Relaxed structures: Nb2MoSi6

The amount of Ta in Nb2MoSi6 was varied, by putting it in place of one Nb atom in cells of 36 and 18 atoms. In each cell the atoms and the lattice relaxed.

Ta substituting for Nb in Nb2MoSi6 (C222), 12.5% Ta, relaxed in r2SCAN (VASP):
36
Lattice="-4.7123 0 6.5366 4.7123 0 6.5366 -4.7123 8.2484 0" pbc="T T T"
Si -1.136 0.642 2.164
Si -1.22 3.482 2.164
Si -3.489 4.761 2.165
Si -3.579 7.611 2.165
Nb -1.178 2.062 4.35
Ta -3.534 6.186 4.347
Si 1.135 0.645 4.371
Si -3.491 3.48 4.371
Si -1.221 4.767 4.373
Si -5.847 7.606 4.373
Mo -2.356 -0.001 6.538
Si -4.713 1.322 6.536
Si 0.001 1.322 6.536
Si -2.357 2.802 6.536
Si 2.357 2.802 6.536
Mo -4.711 4.131 6.533
Mo 0 4.125 6.538
Si -7.069 5.448 6.538
Si -2.352 5.447 6.537
Si -4.717 6.925 6.537
Si 0.001 6.924 6.538
Mo -2.358 8.241 6.533
Si -1.133 0.645 8.7
Nb -3.536 2.064 8.722
Nb 1.179 2.061 8.722
Si -1.223 3.479 8.7
Si -3.49 4.766 8.702
Nb -5.896 6.188 8.728
Nb -1.173 6.185 8.728
Si -3.579 7.606 8.702
Si 1.135 0.644 10.909
Nb -1.178 2.062 10.887
Si -3.491 3.481 10.909
Si -1.225 4.766 10.908
Nb -3.534 6.186 10.886
Si -5.843 7.607 10.908

Ta substituting for Nb in Nb2MoSi6 (C222), 12.5% Ta, relaxed in PBEsol (VASP):
36
Lattice="-4.697 0 6.5314 4.697 0 6.5314 -4.6971 8.2056 0" pbc="T T T"
Si -1.137 0.647 2.161
Si -1.211 3.456 2.161
Si -3.483 4.743 2.161
Si -3.563 7.565 2.161
Nb -1.174 2.051 4.348
Ta -3.523 6.154 4.345
Si 1.136 0.649 4.369
Si -3.485 3.453 4.369
Si -1.212 4.748 4.37
Si -5.834 7.56 4.37
Mo -2.349 0 6.533
Si -4.697 1.323 6.531
Si 0.001 1.324 6.531
Si -2.349 2.779 6.531
Si 2.349 2.779 6.531
Mo -4.695 4.11 6.528
Mo 0 4.103 6.533
Si -7.046 5.428 6.532
Si -2.344 5.426 6.533
Si -4.701 6.883 6.533
Si 0.001 6.881 6.532
Mo -2.35 8.199 6.528
Si -1.135 0.649 8.692
Nb 1.176 2.05 8.713
Nb -3.524 2.053 8.713
Si -1.214 3.453 8.692
Si -3.484 4.749 8.694
Nb -5.876 6.156 8.719
Nb -1.169 6.153 8.719
Si -3.562 7.559 8.694
Si 1.136 0.648 10.902
Nb -1.174 2.051 10.881
Si -3.485 3.455 10.902
Si -1.216 4.748 10.901
Nb -3.523 6.154 10.88
Si -5.829 7.561 10.901

Ta substituting for Nb in Nb2MoSi6 (C222), 25% Ta, relaxed in r2SCAN (VASP):
18
Lattice="-4.7124 0 0 -2.3562 4.1245 0 0 0 -13.0639" pbc="T T T"
Mo -2.356 0 -13.061
Si -1.132 0.64 -10.901
Nb -3.534 2.062 -10.874
Si -5.937 3.484 -10.901
Si -3.581 0.645 -8.695
Ta -1.178 2.062 -8.715
Si -3.488 3.479 -8.695
Mo -2.356 0 -6.54
Si -4.709 1.321 -6.532
Si -2.36 2.804 -6.532
Si -1.134 0.646 -4.369
Nb -3.534 2.062 -4.352
Si -5.934 3.479 -4.369
Si -3.578 0.646 -2.163
Nb -1.178 2.062 -2.182
Si -3.49 3.479 -2.163
Si -4.712 1.326 0
Si -2.357 2.799 0

Ta substituting for Nb in Nb2MoSi6 (C222), 25% Ta, relaxed in PBEsol (VASP):
18
Lattice="-4.6976 0.0002 0 -2.3489 4.1057 0 0 0 -13.05" pbc="T T T"
Mo -2.349 0 -13.048
Si -1.133 0.643 -10.891
Nb -3.523 2.053 -10.864
Si -5.913 3.463 -10.891
Si -3.564 0.648 -8.685
Ta -1.174 2.053 -8.706
Si -3.482 3.458 -8.685
Mo -2.349 0 -6.532
Si -4.694 1.322 -6.523
Si -2.353 2.784 -6.523
Si -1.136 0.649 -4.364
Si -5.911 3.457 -4.364
Nb -3.523 2.053 -4.348
Si -3.562 0.649 -2.161
Nb -1.174 2.053 -2.178
Si -3.484 3.457 -2.161
Si -4.697 1.327 0
Si -2.349 2.779 0
